Relaxed structures: HfAuIn

The crystal structure of HfAuIn was changed from F-43m to P4/nmm or Cmcm. The composition was held, and the atoms and the lattice relaxed within each structure's symmetry.

HfAuIn (F-43m), relaxed in TM (VASP):
{"group": "F-43m", "cell": {"a": 6.388}, "sites": [["Au", "4c", 0.25, 0.25, 0.25], ["Hf", "4a", 0, 0, 0], ["In", "4b", 0, 0, 0.5]]}

HfAuIn (P4/nmm), unstable to distortion according to a learned potential, relaxed in PBEsol (Quantum ESPRESSO):
{"group": "P4/nmm", "origin": 2, "cell": {"a": 3.436, "c": 10.466}, "sites": [["Au", "2c", 0.25, 0.25, 0.2315], ["Hf", "2c", 0.25, 0.25, 0.9105], ["In", "2c", 0.25, 0.25, 0.5991]]}

HfAuIn (P4/nmm), unstable to distortion according to a learned potential, relaxed in TM (VASP):
{"group": "P4/nmm", "origin": 2, "cell": {"a": 3.438, "c": 10.396}, "sites": [["Au", "2c", 0.25, 0.25, 0.2352], ["Hf", "2c", 0.25, 0.25, 0.9101], ["In", "2c", 0.25, 0.25, 0.5973]]}

HfAuIn (Cmcm), relaxed in TM (VASP):
{"group": "Cmcm", "cell": {"a": 3.382, "b": 22.105, "c": 3.361}, "sites": [["Au", "4c", 0, 0.3638, 0.75], ["Hf", "4c", 0, 0.2068, 0.75], ["In", "4c", 0, 0.0563, 0.75]]}
